Relaxed structures: CaLa2Ru

One point defect at a time was put into CaLa2Ru: Ru-on-La antisite (3-fold site); H interstitial. The perfect cell has 24 atoms. Its lattice was held, and the atoms relaxed.

CaLa2Ru (C2/m), relaxed in r2SCAN+SOC:
{"group": "C2/m", "cell": {"a": 12.949, "b": 3.982, "c": 10.014, "beta": 90.24}, "sites": [["Ca", "4i", 0.1465, 0, 0.4295], ["La", "4i", 0.094, 0.5, 0.7526], ["La", "4i", 0.1474, 0, 0.0833], ["Ru", "4i", 0.2296, 0, 0.7834]]}

A neutral Ru-on-La antisite (3-fold site) in CaLa2Ru (C2/m), 24-atom cell, relaxed in r2SCAN:
24
Lattice="-6.4801 -5.9709 -0.0091 -6.4801 5.9709 -0.0091 0.0541 0 -10.0109" pbc="T T T"
Ru -9.943 -0.002 -9.738
La -4.564 -2.092 -9.137
La -4.564 2.091 -9.138
Ru -3.426 -0.002 -8.031
Ru -9.258 -2.026 -7.68
Ru -9.259 2.022 -7.679
La -7.795 -3.926 -7.53
La -7.489 -0.001 -7.474
La -7.795 3.924 -7.528
Ca -11.071 -0.002 -6.188
Ca -4.547 -2.007 -5.6
Ca -4.546 2.003 -5.6
Ca -8.46 -1.946 -4.31
Ca -8.459 1.943 -4.308
Ca -1.84 -0.001 -4.166
Ru -10.171 0 -2.654
La -5.265 -4.034 -2.354
La -5.22 -0.002 -2.398
La -5.266 4.029 -2.355
Ru -3.511 -1.976 -2.205
Ru -3.515 1.977 -2.207
La -8.483 -1.802 -0.712
La -2.012 -0.003 -0.723
La -8.484 1.797 -0.708

A neutral Ru-on-La antisite (3-fold site) in CaLa2Ru (C2/m), 24-atom cell, relaxed in PBEsol:
24
Lattice="-6.2815 -5.9226 -0.0078 -6.2815 5.9226 -0.0078 0.0541 0 -9.7375" pbc="T T T"
Ru -9.789 -0.011 -9.495
La -4.398 -2.14 -8.888
La -4.397 2.143 -8.889
Ru -2.997 -0.001 -7.585
Ru -9.078 -1.985 -7.53
Ru -9.082 1.982 -7.53
La -7.439 -3.949 -7.362
La -7.441 3.947 -7.362
La -7.285 0.001 -7.333
Ca -10.74 -0.002 -5.959
Ca -4.422 -1.992 -5.445
Ca -4.421 1.989 -5.445
Ca -8.193 -1.935 -4.229
Ca -8.193 1.933 -4.228
Ca -1.835 -0.001 -4.123
Ru -9.87 -0.002 -2.641
La -5.186 -4.015 -2.256
La -5.128 0.001 -2.284
La -5.185 4.013 -2.257
Ru -3.381 -1.973 -2.088
Ru -3.384 1.965 -2.098
La -8.214 -1.792 -0.709
La -1.899 -0.002 -0.667
La -8.218 1.79 -0.706

A neutral Ru-on-La antisite (3-fold site) in CaLa2Ru (C2/m), 24-atom cell, relaxed in r2SCAN+SOC:
24
Lattice="-6.4747 -5.9727 -0.0086 -6.4747 5.9727 -0.0086 0.0548 0 -10.0136" pbc="T T T"
Ru -9.942 0 -9.741
La -4.557 -2.103 -9.139
La -4.558 2.101 -9.139
Ru -3.409 -0.002 -8.026
Ru -9.256 -2.022 -7.689
Ru -9.257 2.017 -7.689
La -7.789 -3.93 -7.53
La -7.481 -0.002 -7.478
La -7.789 3.927 -7.528
Ca -11.063 -0.002 -6.193
Ca -4.544 -2.007 -5.602
Ca -4.544 2.003 -5.602
Ca -8.455 -1.946 -4.313
Ca -8.454 1.943 -4.311
Ca -1.84 -0.001 -4.163
Ru -10.162 -0.001 -2.653
La -5.264 -4.034 -2.352
La -5.216 -0.002 -2.395
La -5.265 4.029 -2.354
Ru -3.502 -1.977 -2.206
Ru -3.504 1.98 -2.206
La -8.474 -1.804 -0.714
La -2.005 -0.003 -0.713
La -8.474 1.799 -0.711

A neutral H interstitial in CaLa2Ru (C2/m), 24-atom cell, relaxed in r2SCAN (doubtful: the cells may differ in a second way, such as a distortion that only some of them made, so their differences needn't come from the stated change):
{"group": "C2/m", "cell": {"a": 12.96, "b": 11.942, "c": 10.011, "beta": 90.23}, "sites": [["Ca", "4i", 0.1434, 0, 0.426], ["Ca", "8j", 0.1444, 0.336, 0.4332], ["H", "2d", 0, 0.5, 0.5], ["La", "4i", 0.0822, 0.5, 0.7433], ["La", "4i", 0.1518, 0, 0.0884], ["La", "8j", 0.0982, 0.169, 0.7538], ["La", "8j", 0.1443, 0.3353, 0.0811], ["Ru", "4i", 0.2439, 0.5, 0.1913], ["Ru", "8j", 0.2198, 0.3329, 0.7675]]}

A neutral H interstitial in CaLa2Ru (C2/m), 24-atom cell, relaxed in PBEsol:
{"group": "C2/m", "cell": {"a": 12.563, "b": 11.845, "c": 9.738, "beta": 90.25}, "sites": [["Ca", "4i", 0.1461, 0, 0.43], ["Ca", "8j", 0.1441, 0.3366, 0.4335], ["H", "2d", 0, 0.5, 0.5], ["La", "4i", 0.0829, 0.5, 0.7474], ["La", "4i", 0.1487, 0, 0.0815], ["La", "8j", 0.089, 0.1657, 0.7538], ["La", "8j", 0.1452, 0.3324, 0.0811], ["Ru", "4i", 0.2341, 0, 0.7833], ["Ru", "8j", 0.2278, 0.3339, 0.7822]]}

A neutral H interstitial in CaLa2Ru (C2/m), 24-atom cell, relaxed in r2SCAN+SOC (doubtful: the cells may differ in a second way, such as a distortion that only some of them made, so their differences needn't come from the stated change):
{"group": "C2/m", "cell": {"a": 12.949, "b": 11.945, "c": 10.014, "beta": 90.24}, "sites": [["Ca", "4i", 0.1435, 0, 0.4258], ["Ca", "8j", 0.1444, 0.3361, 0.433], ["H", "2d", 0, 0.5, 0.5], ["La", "4i", 0.0822, 0.5, 0.7431], ["La", "4i", 0.1516, 0, 0.0881], ["La", "8j", 0.0979, 0.1691, 0.7536], ["La", "8j", 0.1444, 0.3352, 0.0809], ["Ru", "4i", 0.2444, 0.5, 0.1919], ["Ru", "8j", 0.2204, 0.333, 0.7676]]}
